Crystal record: K3Na3Au6As4 (Cm)

K3Na3Au6As4 was derived from K3Na3Cu6As4 (Cm; itself made from K3Cu3P2 by substitution) by replacing Cu by Au.

Method
Structure relaxed by PBEsol in the program GPAW. Also run on that structure: the hybrid HSE06 (VASP) and mBJ (VASP). Relaxed separately: the machine-learned potential PET-OMat-S.

Computing times, on virtual CPUs of a shared server
Method | k-points | One run
PBEsol (GPAW) | 5×5×3 | 3.1 min on 8 CPUs
mBJ (VASP) | 5×5×3 | not given
HSE06 (VASP) | 3×3×2 | not given
PET-OMat-S | n/a | under 1 s on 1 CPU
One run is the wall time to compute the 16-atom cell from scratch, at fixed geometry with those k-points, plus any analysis of its bands, orbitals and charges, which differs between methods.

Structure
The crystal is monoclinic, Cm (No. 8), with a = 13.767 Å, b = 5.913 Å, c = 10.145 Å, β = 104.7°. Its sites are Na 2a (0.7157, 0, 0.2415), 2a (0.1310, 0, 0.0426), 2a (0.6291, 0, 0.5462); K 2a (0.3749, 0, 0.4534), 2a (0.8751, 0, 0.9629), 2a (0.2511, 0, 0.7493); Au 4b (0.0044, 0.251, 0.2512), 2a (0.5023, 0, 0.0005), 4b (0.0016, 0.250, 0.7503), 2a (0.0021, 0, 0.4998); As 2a (0.3615, 0, 0.1207), 2a (0.1430, 0, 0.3813), 2a (0.8604, 0, 0.6180), 2a (0.6415, 0, 0.8809).

Properties
Band gap (eV): PBEsol gives 0.27, HSE06 gives 0.80, mBJ gives 0.94
Formation energy (eV/atom): PBEsol gives −0.383, PET-OMat-S gives −0.436
Volume per atom (Å³): PBEsol gives 24.96, PET-OMat-S gives 26.70
Bulk modulus (GPa): PET-OMat-S gives 22
Harmonic-mean hole mass (m_e): mBJ gives 0.30

Local-orbital PBE+D3 in the program CP2K has no result, as its relaxation didn't settle in 14 steps.

Stability
At 0 K, PET-OMat-S finds no imaginary vibration in a supercell of 64 atoms.